Relaxed structures: PbZrO3

Hydrostatic pressure was applied to PbZrO3. The atoms and the lattice relaxed at each pressure.

PbZrO3 (Amm2), at 1.5 GPa, relaxed in PBEsol (Quantum ESPRESSO):
{"group": "Amm2", "cell": {"a": 4.101, "b": 5.846, "c": 5.967}, "sites": [["O", "2a", 0, 0, 0.5581], ["O", "4e", 0.5, 0.2333, 0.795], ["Pb", "2a", 0, 0, 0.9517], ["Zr", "2b", 0.5, 0, 0.5073]]}

PbZrO3 (Amm2), at 3 GPa, relaxed in PBEsol (Quantum ESPRESSO):
{"group": "Amm2", "cell": {"a": 4.088, "b": 5.832, "c": 5.937}, "sites": [["O", "2a", 0, 0, 0.5579], ["O", "4e", 0.5, 0.2329, 0.7943], ["Pb", "2a", 0, 0, 0.9536], ["Zr", "2b", 0.5, 0, 0.5069]]}

PbZrO3 (Amm2), at 6 GPa, relaxed in PBEsol (Quantum ESPRESSO):
{"group": "Amm2", "cell": {"a": 4.063, "b": 5.807, "c": 5.884}, "sites": [["O", "2a", 0, 0, 0.5578], ["O", "4e", 0.5, 0.232, 0.7931], ["Pb", "2a", 0, 0, 0.9573], ["Zr", "2b", 0.5, 0, 0.5058]]}
